Ir7NiSn4 (C2/m)

Ir7NiSn4 was built from Co7NiGe4 (C2/m; itself made from Co2Ge by substitution) by replacing Co by Ir, then replacing Ge by Sn.

Structure relaxed by r2SCAN in our DFT code. Also run on that structure: the hybrid HSE06 (our DFT code). Relaxed separately: PBEsol (our DFT code) and the machine-learned potential SevenNet-l3i5.

Computing times, on virtual CPUs of a shared AMD EPYC server
Method | k-points | One run
r2SCAN (our DFT code) | 8×8×8 | 1.9 min on 2 CPUs
r2SCAN (VASP) | 8×8×8 | not given
PBEsol (our DFT code) | 8×8×8 | 86 s on 2 CPUs
r2SCAN (our DFT code, second run) | 8×8×8 | 91 s on 2 CPUs
HSE06 (our DFT code) | 8×8×8 | 1.8 min on 16 CPUs
HSEsol (our DFT code) | 8×8×8 | 3.3 min on 16 CPUs
SevenNet-l3i5 | n/a | under 1 s on 1 CPU
One run is the wall time to compute the 12-atom cell from scratch, at fixed geometry with those k-points, plus any analysis of its bands, orbitals and charges, which differs between methods.

The properties listed below are for a state with no moment on Ni. HSE06 tends to make a metal's bands too wide and its moments too large, so a GGA is often nearer to measurement. The density of states is a broadened average over interpolated bands, and can be 20% or more from the value at the Fermi level itself.

The crystal is monoclinic (C2/m). Its primitive cell in POSCAR format:
Ir7NiSn4
1.0
0 4.0598 0
2.0945 -2.0299 5.8273
7.7754 -2.0299 -0.6748
Ir Ni Sn
7 1 4
Direct
0.421 0.1014 0.7407
0.7521 0.7793 0.725
0 0 0
0.579 0.8986 0.2593
0.901 0.5741 0.228
0.2479 0.2207 0.275
0.099 0.4259 0.772
0.5 0.5 0.5
0.8549 0.2049 0.5048
0.1451 0.7951 0.4952
0.3441 0.6972 0.9911
0.6559 0.3028 0.0089

Method | Formation energy (eV/atom) | Volume per atom (Å³) | Bulk modulus (GPa) | Density of states within 0.4 eV of E_F (states/eV per atom)
r2SCAN | −0.008 | 15.81 | n/a | 0.59
HSE06 | n/a | n/a | n/a | 0.42
PBEsol | −0.016 | 15.62 | n/a | 0.64
SevenNet-l3i5 | −0.035 | 16.30 | 197 | n/a

It has no band gap in r2SCAN, and the states at the Fermi level are mainly Ir d and Ni d. It has none in HSE06 or HSEsol either.

At 0 K, SevenNet-l3i5 finds no imaginary vibration in a supercell of 48 atoms.